Computed properties of Sc3Ir4Zn (R-3m)

Sc3Ir4Zn was modelled from Sc3Rh4Zn (R-3m) by replacing Rh by Ir.

PBEsol: plane-wave DFT (GPAW), gave the structure
PET-OMat-S: machine-learned potential, relaxed for itself
r2SCAN: meta-GGA DFT (VASP), relaxed for itself

Computing times, on virtual CPUs of a shared AMD EPYC server
Method | k-points | One run
PBEsol (GPAW) | 9×9×9 | 18 min on 8 CPUs
r2SCAN (VASP) | 9×9×9 | not given
HLE17 (VASP) | 9×9×9 | not given
PET-OMat-S | n/a | under 1 s on 1 CPU
One run is the wall time to compute the 8-atom cell from scratch, at fixed geometry with those k-points, plus any analysis of its bands, orbitals and charges, which differs between methods.

The density of states is a broadened average over interpolated bands, and can be 20% or more from the value at the Fermi level itself.

The crystal is trigonal (R-3m). Its primitive cell in POSCAR format:
Sc3Ir4Zn
1.0
-4.4429 0 0
2.2214 -3.8476 0
2.2214 1.2825 7.2359
Sc Zn Ir
3 1 4
Direct
0 0 0
0.4922 0.2461 0.7383
0.5078 0.7539 0.2617
0 0.5 0.5
0.2492 0.1246 0.3737
0.7508 0.8754 0.6263
0.7512 0.3756 0.1267
0.2488 0.6244 0.8733

At 0 K, PET-OMat-S finds no imaginary vibration in a supercell of 64 atoms.

Property | Method and value
Formation energy (eV/atom) | PBEsol gives −0.791, PET-OMat-S gives −0.817, r2SCAN gives −0.923
Volume per atom (Å³) | PBEsol gives 15.46, PET-OMat-S gives 16.11, r2SCAN gives 15.86
Bulk modulus (GPa) | PET-OMat-S gives 165
Density of states at E_F (states/eV per atom) | PBEsol gives 0.37, r2SCAN gives 0.35

It has no band gap in PBEsol, and the states at the Fermi level are mainly Ir d and Sc d.